Relaxed structures: HgCl

In HgCl, every Hg atom was replaced by Li or Au. Each began in the structure of HgCl, and the atoms and the lattice relaxed within its symmetry.

HgCl (I4/mmm), relaxed in rev-vdW-DF2 (Quantum ESPRESSO):
{"group": "I4/mmm", "cell": {"a": 4.502, "c": 11.029}, "sites": [["Cl", "4e", 0, 0, 0.3404], ["Hg", "4e", 0, 0, 0.1171]]}

HgCl (I4/mmm), relaxed in LDA (VASP):
{"group": "I4/mmm", "cell": {"a": 4.281, "c": 10.934}, "sites": [["Cl", "4e", 0, 0, 0.3405], ["Hg", "4e", 0, 0, 0.1169]]}

HgCl (I4/mmm), relaxed in optB88-vdW (CP2K):
{"group": "I4/mmm", "cell": {"a": 4.471, "c": 11.244}, "sites": [["Cl", "4e", 0, 0, 0.3413], ["Hg", "4e", 0, 0, 0.117]]}

LiCl (I4/mmm), unstable to distortion according to a learned potential, relaxed in r2SCAN+D3(BJ) (VASP) (doubtful):
{"group": "I4/mmm", "cell": {"a": 3.459, "c": 12.896}, "sites": [["Cl", "4e", 0, 0, 0.3553], ["Li", "4e", 0, 0, 0.1663]]}

LiCl (I4/mmm), unstable to distortion according to a learned potential, relaxed in rev-vdW-DF2 (Quantum ESPRESSO):
{"group": "I4/mmm", "cell": {"a": 3.502, "c": 13.13}, "sites": [["Cl", "4e", 0, 0, 0.3544], ["Li", "4e", 0, 0, 0.1661]]}

LiCl (I4/mmm), unstable to distortion according to a learned potential, relaxed in LDA (VASP):
{"group": "I4/mmm", "cell": {"a": 3.414, "c": 12.797}, "sites": [["Cl", "4e", 0, 0, 0.3547], ["Li", "4e", 0, 0, 0.1668]]}

LiCl (I4/mmm), unstable to distortion according to a learned potential, relaxed in optB88-vdW (CP2K):
{"group": "I4/mmm", "cell": {"a": 3.512, "c": 12.919}, "sites": [["Cl", "4e", 0, 0, 0.3556], ["Li", "4e", 0, 0, 0.164]]}

AuCl (I4/mmm), unstable to distortion according to a learned potential, relaxed in r2SCAN+D3(BJ) (VASP):
{"group": "I4/mmm", "cell": {"a": 3.715, "c": 12.264}, "sites": [["Au", "4e", 0, 0, 0.1157], ["Cl", "4e", 0, 0, 0.3652]]}

AuCl (I4/mmm), unstable to distortion according to a learned potential, relaxed in rev-vdW-DF2 (Quantum ESPRESSO):
{"group": "I4/mmm", "cell": {"a": 3.741, "c": 12.246}, "sites": [["Au", "4e", 0, 0, 0.1163], ["Cl", "4e", 0, 0, 0.3651]]}

AuCl (I4/mmm), unstable to distortion according to a learned potential, relaxed in LDA (VASP):
{"group": "I4/mmm", "cell": {"a": 3.656, "c": 11.805}, "sites": [["Au", "4e", 0, 0, 0.118], ["Cl", "4e", 0, 0, 0.3646]]}

AuCl (I4/mmm), unstable to distortion according to a learned potential, relaxed in optB88-vdW (CP2K):
{"group": "I4/mmm", "cell": {"a": 3.785, "c": 12.198}, "sites": [["Au", "4e", 0, 0, 0.1165], ["Cl", "4e", 0, 0, 0.3638]]}
